Relaxed structures: In2CS

One point defect at a time was put into In2CS: C vacancy; In vacancy (4-fold site). The perfect cell has 28 atoms. Its lattice was held, and the atoms relaxed.

A neutral C vacancy in In2CS (R3m), 28-atom cell, relaxed in PBE (Quantum ESPRESSO):
{"group": "R3", "cell": {"a": 10.188, "c": 20.164}, "sites": [["C", "9b", 0.0434, 0.2303, 0.3635], ["C", "9b", 0.1395, 0.7061, 0.6955], ["In", "3a", 0, 0, 0.0515], ["In", "3a", 0, 0, 0.6271], ["In", "9b", 0.052, 0.2415, 0.2545], ["In", "9b", 0.0549, 0.2711, 0.7191], ["In", "9b", 0.1373, 0.7145, 0.5863], ["In", "9b", 0.1406, 0.7096, 0.0564], ["S", "3a", 0, 0, 0.1914], ["S", "9b", 0.0478, 0.2376, 0.8562], ["S", "9b", 0.155, 0.7128, 0.1954]]}

A neutral In vacancy (4-fold site) in In2CS (R3m), 28-atom cell, spin-polarized, relaxed in PBE (Quantum ESPRESSO):
{"group": "R3", "cell": {"a": 10.188, "c": 20.164}, "sites": [["C", "3a", 0, 0, 0.1466], ["C", "9b", 0.0484, 0.2376, 0.792], ["C", "9b", 0.1425, 0.7149, 0.1238], ["In", "3a", 0, 0, 0.4801], ["In", "9b", 0.0471, 0.2396, 0.1506], ["In", "9b", 0.0589, 0.2457, 0.6826], ["In", "9b", 0.1344, 0.7182, 0.0144], ["In", "9b", 0.1426, 0.7156, 0.4875], ["S", "3a", 0, 0, 0.6209], ["S", "9b", 0.0487, 0.2401, 0.2891], ["S", "9b", 0.1539, 0.713, 0.6211]]}
